Relaxed structures: Ni3Sn

In Ni3Sn, every Sn atom was replaced by Al, Ag or Sb. Each began in the structure of Ni3Sn, and the atoms and the lattice relaxed within its symmetry.

Ni3Al (Fm-3m), unstable to distortion according to a learned potential, relaxed in PBE (VASP):
{"group": "Fm-3m", "cell": {"a": 5.671}, "sites": [["Al", "4a", 0, 0, 0], ["Ni", "4b", 0, 0, 0.5], ["Ni", "8c", 0.25, 0.25, 0.25]]}

Ni3Al (Fm-3m), held on the lattice of Ni3Sn, spin-polarized, relaxed in PBE (VASP):
{"group": "Fm-3m", "cell": {"a": 5.937}, "sites": [["Al", "4a", 0, 0, 0], ["Ni", "4b", 0, 0, 0.5], ["Ni", "8c", 0.25, 0.25, 0.25]]}
